Relaxed structures: CdHgS2

In CdHgS2, every Cd atom was replaced by Mg, Sn or Pb. Each began in the structure of CdHgS2, and the atoms and the lattice relaxed within its symmetry.

CdHgS2 (P-4m2), relaxed in LDA (CP2K):
{"group": "P-4m2", "cell": {"a": 4.119, "c": 5.795}, "sites": [["Cd", "1c", 0.5, 0.5, 0.5], ["Hg", "1a", 0, 0, 0], ["S", "2g", 0, 0.5, 0.2518]]}

MgHgS2 (P-4m2), relaxed in LDA (CP2K):
{"group": "P-4m2", "cell": {"a": 4.105, "c": 5.582}, "sites": [["Hg", "1a", 0, 0, 0], ["Mg", "1c", 0.5, 0.5, 0.5], ["S", "2g", 0, 0.5, 0.2624]]}

SnHgS2 (P-4m2), unstable to distortion according to a learned potential, relaxed in r2SCAN (VASP):
{"group": "P-4m2", "cell": {"a": 4.336, "c": 6.343}, "sites": [["Hg", "1a", 0, 0, 0], ["S", "2g", 0, 0.5, 0.2235], ["Sn", "1c", 0.5, 0.5, 0.5]]}

PbHgS2 (P-4m2), unstable to distortion according to a learned potential, relaxed in PBEsol (VASP):
{"group": "P-4m2", "cell": {"a": 4.365, "c": 6.274}, "sites": [["Hg", "1a", 0, 0, 0], ["Pb", "1c", 0.5, 0.5, 0.5], ["S", "2g", 0, 0.5, 0.2158]]}

MgHgS2 (P-4m2), held on the lattice of CdHgS2, relaxed in r2SCAN (VASP):
{"group": "P-4m2", "cell": {"a": 4.188, "c": 5.891}, "sites": [["Hg", "1a", 0, 0, 0], ["Mg", "1c", 0.5, 0.5, 0.5], ["S", "2g", 0, 0.5, 0.2669]]}

MgHgS2 (P-4m2), held on the lattice of CdHgS2, relaxed in LDA (CP2K):
{"group": "P-4m2", "cell": {"a": 4.119, "c": 5.795}, "sites": [["Hg", "1a", 0, 0, 0], ["Mg", "1c", 0.5, 0.5, 0.5], ["S", "2g", 0, 0.5, 0.2606]]}
